Crystal record: Pb5Si5C2 (Cm)

Pb5Si5C2 was built from Sn5Si5C2 (Cm; itself made from Si by substitution) by replacing Sn by Pb.

Method
Structure relaxed by r2SCAN in our DFT code. Relaxed separately: the hybrid HSE06 (our DFT code), PBEsol (our DFT code) and the hybrid HSEsol+SOC (our DFT code).

Computing times, on virtual CPUs of a shared AMD EPYC server
Method | k-points | One run
r2SCAN (our DFT code) | 7×4×7 | 2.5 min on 1 CPU
PBEsol (our DFT code) | 7×4×7 | 1.7 min on 1 CPU
MS-B86bl (VASP) | 7×4×7 | not given
r2SCAN+SOC (our DFT code) | 7×4×7 | 1.7 min on 4 CPUs
HSE06 (our DFT code) | 7×4×7 | 80 s on 8 CPUs
HSEsol+SOC (our DFT code) | 7×4×7 | 9.6 min on 16 CPUs
One run is the wall time to compute the 12-atom cell from scratch, at fixed geometry with those k-points, plus any analysis of its bands, orbitals and charges, which differs between methods.

The formation energy's elemental references include diamond-cubic C. HSE06 tends to make a metal's bands too wide and its moments too large, so a GGA is often nearer to measurement. HSEsol+SOC tends to make a metal's bands too wide and its moments too large, so a GGA is often nearer to measurement. HSEsol is HSE06's screened hybrid on PBEsol in place of PBE. The density of states is a broadened average over interpolated bands, and can be 20% or more from the value at the Fermi level itself.

Structure
The crystal is monoclinic (Cm). Its primitive cell in extended XYZ format, in Å:
12
Lattice="0 4.0236 0 -1.8806 0 8.0363 8.9542 -2.0118 0.0052" pbc="T T T"
C 3.982 2.012 7.685
C 8.474 0 1.849
Si 4.383 2.012 0.838
Si 5.131 2.012 3.104
Si 0.272 0 6.524
Si 3.08 0 0.609
Si 1.729 0 4.751
Pb 6.789 0 3.388
Pb -1.359 2.012 6.131
Pb 3.407 2.012 5.294
Pb 0.791 0 2.148
Pb 5.292 0 7.936

Properties
Property | Method and value
Formation energy (eV/atom) | r2SCAN gives 0.673, HSE06 gives 0.751, PBEsol gives 0.724
Volume per atom (Å³) | r2SCAN gives 24.13, HSE06 gives 23.79, PBEsol gives 23.78, HSEsol+SOC gives 23.00
Bulk modulus (GPa) | PBEsol gives 60
Density of states within 0.4 eV of E_F (states/eV per atom) | r2SCAN gives 0.17, HSE06 gives 0.12, PBEsol gives 0.21, HSEsol+SOC gives 0.11
Shear modulus (GPa) | PBEsol gives 26
Debye temperature from elasticity (K) | PBEsol gives 224
Highest phonon at Γ (cm⁻¹) | r2SCAN gives 656, PBEsol gives 658

It has no band gap in r2SCAN. It has none in HSE06 or HSEsol+SOC either.

Stability
At 0 K, r2SCAN finds no imaginary vibration at the zone centre. In r2SCAN it is unstable against its elements.